Relaxed structures: CsRbTeI6

A uniaxial stress strained CsRbTeI6 along [001]. Positive strain is tensile. The atoms and the rest of the lattice relaxed, so that the only stress is the imposed one.

CsRbTeI6 (F-43m), +1.5% uniaxial strain along [001], relaxed in PBEsol (VASP):
{"group": "I-4m2", "cell": {"a": 8.138, "c": 11.737}, "sites": [["Cs", "2d", 0, 0.5, 0.75], ["I", "4e", 0, 0, 0.2501], ["I", "8g", 0.2455, 0.2455, 0.5], ["Rb", "2c", 0, 0.5, 0.25], ["Te", "2a", 0, 0, 0]]}

CsRbTeI6 (F-43m), +3% uniaxial strain along [001], relaxed in PBEsol (VASP):
{"group": "I-4m2", "cell": {"a": 8.104, "c": 11.911}, "sites": [["Cs", "2d", 0, 0.5, 0.75], ["I", "4e", 0, 0, 0.2469], ["I", "8g", 0.2445, 0.2445, 0.5], ["Rb", "2c", 0, 0.5, 0.25], ["Te", "2a", 0, 0, 0]]}

CsRbTeI6 (F-43m), +4.5% uniaxial strain along [001], relaxed in PBEsol (VASP):
{"group": "I-4m2", "cell": {"a": 8.077, "c": 12.084}, "sites": [["Cs", "2d", 0, 0.5, 0.75], ["I", "4e", 0, 0, 0.2437], ["I", "8g", 0.2437, 0.2437, 0.5], ["Rb", "2c", 0, 0.5, 0.25], ["Te", "2a", 0, 0, 0]]}

CsRbTeI6 (F-43m), +4.5% uniaxial strain along [001], other dimensions held, relaxed in PBEsol (VASP):
{"group": "I-4m2", "cell": {"a": 8.177, "c": 12.084}, "sites": [["Cs", "2d", 0, 0.5, 0.75], ["I", "4e", 0, 0, 0.2439], ["I", "8g", 0.2462, 0.2462, 0.5], ["Rb", "2c", 0, 0.5, 0.25], ["Te", "2a", 0, 0, 0]]}
